Relaxed structures: Ga4PAs3

Films of Ga4PAs3 with (11-20) faces were cut to different thicknesses. Each has the bulk's composition, and bare surfaces. Indices refer to the conventional cell of the ordered crystal (R3m). On the cubic axes of the simpler crystal in which P and As aren't told apart, (11-20) is of the type {110}. The in-plane lattice was held at the bulk's, and all atoms relaxed.

Ga4PAs3 (R3m), relaxed in PBE (VASP):
{"group": "R3m", "cell": {"a": 4.021, "c": 39.391}, "sites": [["As", "3a", 0, 0, 0.4387], ["As", "3a", 0, 0, 0.6875], ["As", "3a", 0, 0, 0.9363], ["Ga", "3a", 0, 0, 0.2481], ["Ga", "3a", 0, 0, 0.5019], ["Ga", "3a", 0, 0, 0.7506], ["Ga", "3a", 0, 0, 0.9994], ["P", "3a", 0, 0, 0.1875]]}

The (11-20) surface of Ga4PAs3 (R3m), 4.0 Å film, relaxed in PBE (VASP):
16
Lattice="13.3342 0 0 -1.2129 6.859 0 0 0 15.0108" pbc="T T F"
As 0.691 1.479 6.209
As 10.365 3.236 6.213
As 3.146 6.574 6.221
P 6.765 4.908 6.412
Ga 2.956 1.499 7.194
Ga 12.629 3.261 7.203
Ga 8.963 4.979 7.249
Ga 5.396 6.642 7.225
Ga 9.569 1.55 7.761
Ga 6.002 3.213 7.786
Ga 2.349 4.929 7.817
Ga 12.023 6.691 7.808
P 7.371 1.479 8.598
As 3.752 3.145 8.79
As 0.084 4.909 8.802
As 9.759 6.666 8.798

The (11-20) surface of Ga4PAs3 (R3m), 6.0 Å film, relaxed in PBE (VASP):
24
Lattice="13.3342 0 0 -1.2129 6.859 0 0 0 17.0215" pbc="T T F"
As 0.593 1.252 6.225
As 10.24 2.965 6.236
As 3.079 6.401 6.231
P 6.658 4.732 6.38
Ga 2.963 1.521 6.839
Ga 12.614 3.239 6.846
Ga 8.944 4.951 6.868
Ga 5.427 6.674 6.919
Ga 0.107 0.259 8.511
P 7.354 1.468 8.511
Ga 9.728 1.945 8.511
As 3.749 3.178 8.511
Ga 6.218 3.636 8.511
As 0.088 4.906 8.511
Ga 2.565 5.394 8.511
As 9.76 6.624 8.511
Ga 5.427 6.674 10.102
Ga 2.963 1.521 10.182
Ga 12.614 3.239 10.175
Ga 8.944 4.951 10.153
P 6.658 4.732 10.641
As 0.593 1.252 10.796
As 10.24 2.965 10.786
As 3.079 6.401 10.79

The (11-20) surface of Ga4PAs3 (R3m), 8.0 Å film, relaxed in PBE (VASP):
32
Lattice="13.3342 0 0 -1.2129 6.859 0 0 0 19.0323" pbc="T T F"
As 0.598 1.252 6.19
As 10.23 2.968 6.191
As 3.09 6.408 6.194
P 6.653 4.729 6.415
Ga 2.946 1.468 6.926
Ga 12.581 3.18 6.918
Ga 8.927 4.9 6.973
Ga 5.395 6.632 7.036
Ga 0.061 0.15 8.373
Ga 9.691 1.85 8.369
Ga 6.179 3.552 8.444
Ga 2.506 5.281 8.351
As 0.055 4.835 8.543
P 7.335 1.416 8.569
As 3.721 3.115 8.573
As 9.73 6.565 8.572
As 0.662 1.406 10.489
As 10.336 3.135 10.46
P 6.728 4.846 10.463
As 3.114 6.544 10.459
Ga 6.786 0.123 10.589
Ga 3.113 1.852 10.681
Ga -0.546 3.58 10.659
Ga 9.085 5.28 10.664
Ga 6.001 3.203 11.997
Ga 9.533 1.47 12.059
Ga 2.339 4.898 12.106
Ga 11.974 6.609 12.114
P 7.259 1.299 12.618
As 3.697 2.979 12.839
As -0.009 4.682 12.842
As 9.624 6.397 12.841

The (11-20) surface of Ga4PAs3 (R3m), 10.1 Å film, relaxed in PBE (VASP):
40
Lattice="13.3342 0 0 -1.2129 6.859 0 0 0 21.043" pbc="T T F"
As 0.581 1.212 6.201
As 10.208 2.918 6.214
As 3.078 6.371 6.221
P 6.627 4.695 6.441
Ga 2.934 1.445 6.894
Ga 12.569 3.149 6.889
Ga 8.908 4.866 6.937
Ga 5.382 6.611 7.039
Ga 0.051 0.136 8.407
Ga 9.686 1.837 8.422
Ga 2.508 5.274 8.408
As 3.724 3.11 8.505
Ga 6.177 3.549 8.504
As 0.053 4.828 8.483
As 9.724 6.551 8.501
P 7.329 1.41 8.563
Ga 6.782 0.097 10.522
As 0.635 1.357 10.522
Ga 3.081 1.804 10.522
As 10.302 3.074 10.522
Ga -0.577 3.531 10.522
P 6.708 4.801 10.522
Ga 9.072 5.235 10.522
As 3.103 6.5 10.522
P 7.329 1.41 12.48
As 3.724 3.11 12.538
Ga 6.177 3.549 12.539
As 9.724 6.551 12.542
Ga 0.051 0.136 12.636
Ga 9.686 1.837 12.621
As 0.053 4.828 12.56
Ga 2.508 5.274 12.635
Ga 5.382 6.611 14.004
Ga 2.934 1.445 14.149
Ga 8.908 4.866 14.106
Ga 12.569 3.149 14.154
P 6.627 4.695 14.602
As 0.581 1.212 14.842
As 10.208 2.918 14.829
As 3.078 6.371 14.822
